Relaxed structures: FeTaSe4

A uniaxial stress strained a sheet of FeTaSe4 along a shortest lattice vector. Positive strain is tensile. The atoms and the rest of the lattice relaxed, so that the only stress is the imposed one.

A sheet of FeTaSe4, relaxed in PBE:
6
Lattice="3.4231 0 0 0 5.6608 0 0 0 16.3503" pbc="T T F"
Se 1.712 1.03 6.487
Se 0 3.669 6.664
Ta 0 0.076 8.165
Fe 1.712 2.792 8.165
Se 0 3.669 9.667
Se 1.712 1.03 9.844

A sheet of FeTaSe4, +1.2% uniaxial strain along a shortest lattice vector, relaxed in PBE:
6
Lattice="3.4647 0 0 0 5.6426 0 0 0 16.3503" pbc="T T F"
Se 1.732 1.023 6.491
Se 0 3.656 6.671
Ta 0 0.084 8.165
Fe 1.732 2.784 8.165
Se 0 3.656 9.66
Se 1.732 1.023 9.84

A sheet of FeTaSe4, +2.4% uniaxial strain along a shortest lattice vector, relaxed in PBE:
6
Lattice="3.5057 0 0 0 5.6274 0 0 0 16.3503" pbc="T T F"
Se 1.753 1.017 6.497
Se 0 3.644 6.676
Ta 0 0.089 8.165
Fe 1.753 2.78 8.165
Se 0 3.644 9.655
Se 1.753 1.017 9.834

A sheet of FeTaSe4, +3.6% uniaxial strain along a shortest lattice vector, relaxed in PBE:
6
Lattice="3.5468 0 0 0 5.6092 0 0 0 16.3503" pbc="T T F"
Se 1.773 1.011 6.502
Se 0 3.631 6.682
Ta 0 0.096 8.165
Fe 1.773 2.773 8.165
Se 0 3.631 9.649
Se 1.773 1.011 9.829

A sheet of FeTaSe4, +3.6% uniaxial strain along a shortest lattice vector, other dimensions held, relaxed in PBE:
6
Lattice="3.5468 0 0 0 5.6615 0 0 0 16.3503" pbc="T T F"
Se 1.773 1.022 6.509
Se 0 3.667 6.685
Ta 0 0.09 8.165
Fe 1.773 2.798 8.165
Se 0 3.667 9.646
Se 1.773 1.022 9.822
